Relaxed structures from a DFT study of La on Cu's site in Cu2O (Pn-3m)

They can include metastable forms and reference structures, such as a clean host or a free molecule. Learned potentials proposed many of the starting structures, and made any amorphous part.

A periodic cell (35 Cu, 1 La and 18 O atoms, charge +1, net moment 1 μB), relaxed in DD-RSH-CAM:
54
Lattice="0 -4.2466 -8.4931 -8.4931 0 4.2466 -4.2466 8.4931 0" pbc="T T T"
La -4.818 4.271 -7.869
O -3.096 0.73 -7.484
Cu -4.022 -2.194 -6.498
Cu -4.114 1.773 -6.357
Cu -2.012 -0.155 -6.315
Cu -6.96 4.22 -5.806
O -5.134 3.195 -5.75
O -5.196 -1.103 -5.507
O -9.729 3.156 -5.192
O -1.02 -1.103 -5.117
Cu -6.268 2.201 -4.468
Cu -4.243 4.212 -4.47
Cu -4.224 -0.034 -4.37
Cu -6.244 -2.025 -4.306
Cu -8.361 0.126 -4.268
Cu -2.197 -2.185 -4.18
Cu -10.672 1.968 -4.203
Cu -8.641 4.229 -4.127
O -3.203 1.046 -3.283
O -7.24 1.136 -3.22
O -7.26 -2.945 -3.078
O -7.585 5.346 -3.08
Cu -2.192 -0.099 -2.254
Cu -8.391 2.108 -2.155
Cu -4.258 2.108 -2.237
Cu -6.459 4.21 -2.162
Cu -4.346 6.271 -2.206
Cu -6.274 0.098 -2.064
Cu -10.472 4.374 -2.078
Cu -4.318 -2.032 -2.011
Cu -8.214 -1.855 -1.925
O -5.355 3.119 -1.18
O -5.454 7.277 -1.152
O -9.51 3.136 -1.109
O -5.296 -0.942 -0.906
Cu -2.122 2.399 -0.174
Cu -6.555 6.134 -0.172
Cu -10.591 2.076 -0.078
Cu -4.255 4.087 -0.092
Cu -4.081 0.073 0.042
Cu -6.363 2.108 -0.015
Cu -8.526 4.202 0.033
Cu -8.478 0.038 0.128
Cu -10.633 6.436 0.071
O -2.761 1.053 0.919
O -11.772 5.273 0.935
O -7.408 1.131 1.141
O -7.537 5.3 1.141
Cu -10.641 4.324 2.011
Cu -8.453 2.263 2.112
Cu -6.35 4.229 2.055
Cu -6.433 0.019 2.207
Cu -8.567 6.417 2.212
O -9.466 3.42 3.09

A periodic cell (36 Cu and 18 O atoms), relaxed in HSE06:
54
Lattice="0 -4.2466 -8.4931 -8.4931 0 4.2466 -4.2466 8.4931 0" pbc="T T T"
Cu -4.252 4.252 -8.474
O -3.183 1.072 -7.409
Cu -4.252 -2.112 -6.36
Cu -6.377 0.007 -6.351
Cu -2.126 0.005 -6.35
Cu -4.25 2.13 -6.352
Cu -6.407 4.25 -6.339
O -5.308 -1.05 -5.295
O -1.07 -1.062 -5.289
O -9.565 3.195 -5.301
O -5.319 3.185 -5.293
Cu -8.486 4.25 -4.252
Cu -6.371 -2.109 -4.232
Cu -2.13 -2.122 -4.226
Cu -8.494 0.007 -4.223
Cu -4.247 0.006 -4.225
Cu -10.618 2.133 -4.228
Cu -6.373 2.126 -4.223
Cu -2.129 2.127 -4.226
Cu -4.26 4.245 -4.226
O -7.434 -3.172 -3.171
O -7.429 1.066 -3.157
O -3.185 1.065 -3.159
O -7.441 5.308 -3.169
Cu -8.5 -2.117 -2.107
Cu -6.373 -0.001 -2.098
Cu -2.127 0 -2.098
Cu -8.501 2.124 -2.103
Cu -4.247 2.131 -2.103
Cu -6.375 4.249 -2.108
Cu -10.631 4.253 -2.104
Cu -8.505 6.365 -2.107
Cu -4.254 6.367 -2.1
O -5.319 -1.069 -1.04
O -9.568 3.187 -1.049
O -5.308 3.195 -1.046
O -5.314 7.429 -1.038
Cu -8.499 0.004 0.016
Cu -4.256 0 0.014
Cu -6.371 2.131 0.013
Cu -2.126 2.128 0.015
Cu -8.503 4.248 0.014
Cu -4.245 4.258 0.019
Cu -10.631 6.366 0.022
Cu -6.377 6.367 0.023
O -7.439 1.075 1.074
O -3.195 1.068 1.072
O -11.689 5.303 1.086
O -7.444 5.309 1.082
Cu -6.379 0.011 2.132
Cu -8.497 2.133 2.142
Cu -10.624 4.245 2.148
Cu -8.504 6.376 2.137
O -9.555 3.191 3.208

A periodic cell (36 Cu and 18 O atoms), relaxed in DD-RSH-CAM:
54
Lattice="0 -4.2466 -8.4931 -8.4931 0 4.2466 -4.2466 8.4931 0" pbc="T T T"
Cu -0.01 -4.235 -8.47
O -3.189 1.084 -7.415
Cu -4.261 -2.109 -6.356
Cu -2.13 0.014 -6.36
Cu -4.253 2.143 -6.358
Cu -6.379 0.011 -6.348
Cu -6.396 4.253 -6.334
O -1.073 -1.053 -5.301
O -5.316 -1.045 -5.287
O -9.556 3.202 -5.304
O -5.319 3.194 -5.295
Cu -8.468 4.258 -4.268
Cu -6.379 -2.108 -4.227
Cu -2.123 -2.116 -4.236
Cu -8.501 0.01 -4.228
Cu -4.249 0.011 -4.219
Cu -10.611 2.144 -4.234
Cu -6.365 2.127 -4.22
Cu -2.125 2.134 -4.228
Cu -4.258 4.25 -4.225
O -7.437 -3.171 -3.168
O -7.435 1.069 -3.16
O -3.177 1.07 -3.162
O -7.427 5.314 -3.177
Cu -8.502 -2.117 -2.109
Cu -6.378 -0.001 -2.101
Cu -2.125 0.005 -2.096
Cu -8.502 2.132 -2.108
Cu -4.244 2.132 -2.106
Cu -10.625 4.262 -2.108
Cu -6.366 4.254 -2.114
Cu -8.497 6.37 -2.114
Cu -4.255 6.378 -2.096
O -9.567 3.195 -1.053
O -5.313 -1.066 -1.045
O -5.308 3.194 -1.047
O -5.317 7.437 -1.035
Cu -8.497 0.006 0.008
Cu -4.256 0.008 0.019
Cu -6.368 2.13 0.012
Cu -2.129 2.122 0.023
Cu -8.498 4.254 0.004
Cu -4.248 4.261 0.016
Cu -10.631 6.373 0.017
Cu -6.375 6.376 0.023
O -7.439 1.075 1.07
O -3.194 1.068 1.088
O -11.69 5.317 1.088
O -7.439 5.31 1.076
Cu -6.375 0.018 2.134
Cu -8.498 2.132 2.135
Cu -10.628 4.252 2.148
Cu -8.497 6.385 2.129
O -9.563 3.188 3.205
